Computed properties of ScHfCu2 (I4/mmm)

This crystal was modelled from ScHfIr2 (I4/mmm) by replacing Ir by Cu.

How was it computed?
r2SCAN: meta-GGA DFT (our DFT code), gave the structure
PBEsol: plane-wave DFT (our DFT code), relaxed for itself

Computing times, on virtual CPUs of a shared Intel Xeon server
Method | k-points | One run
r2SCAN (our DFT code) | 11×11×11 | 71 s on 1 CPU
PBEsol (our DFT code) | 11×11×11 | 43 s on 1 CPU
LAK (VASP) | 11×11×11 | not given
HSE06 (our DFT code) | 9×9×9 | 56 s on 6 CPUs
HISS+SOC (our DFT code) | 9×9×9 | 2.4 min on 16 CPUs
One run is the wall time to compute the 4-atom cell from scratch, at fixed geometry with those k-points, plus any analysis of its bands, orbitals and charges, which differs between methods.

To within 0.02 Å, the relaxed crystal has the higher symmetry Fm-3m. In a test of crystals so near a higher symmetry, about one in twenty had stopped over 1 meV per atom short of its minimum. The plasma energy is the unscreened one, from the bands' slopes on the Fermi surface, which was sampled on a fine grid of its own, and not on the k-mesh. It is not the plasmon's energy, which is shifted by transitions between bands. Among metals that have been measured, Drude fits to optical data mostly come within 10% of such values for simple and noble metals. They are up to about 40% lower for transition metals and their compounds, and lower still for strongly correlated ones. The mean over directions is a root mean square. Spin-orbit coupling can matter with Hf: in tests on metals with 5d elements, it lowered the plasma energy by 5% typically and 17% at most. The product ρλ of resistivity and mean free path follows from the Fermi surface alone, which was sampled on a fine grid of its own, and not on the k-mesh. It assumes one mean free path λ for all electrons, and gives neither ρ nor λ by itself. The smaller it is, the less resistivity a thin film's or wire's surfaces add. As a guide to real films it is rough: among metals that have been measured, fits to resistivity against thickness match it for some, and are larger for most, at times tenfold. The mean over directions is a harmonic one. Spin-orbit coupling can matter with Hf: in tests on W and Pt, it raised ρλ by 10 to 25%.

Where are the atoms?
The crystal is tetragonal (I4/mmm). Its primitive cell in extended XYZ format, in Å:
4
Lattice="-2.2816 2.2816 3.2275 2.2816 -2.2816 3.2275 2.2816 2.2816 -3.2275" pbc="T T T"
Sc 0 0 0
Hf 0 0 3.228
Cu 0 2.282 1.614
Cu 2.282 0 1.614

What does the calculation predict?
Property | Method and value
Formation energy (eV/atom) | r2SCAN gives −0.171, PBEsol gives −0.164
Volume per atom (Å³) | r2SCAN gives 16.80, PBEsol gives 16.41
Drude plasma energy (mean over directions), in eV | r2SCAN gives 4.54, PBEsol gives 4.37
Resistivity times mean free path, ρλ (mean over directions), in 10⁻¹⁶ Ω m² | r2SCAN gives 10.33, PBEsol gives 9.41

It has no band gap in r2SCAN, and the states at the Fermi level are mainly Hf d and Sc d. It has none in HSE06 or HISS+SOC either.

What is known of its stability?
At 0 K, PBEsol finds an imaginary vibration in a supercell of 256 atoms, which may only come from too few k-points.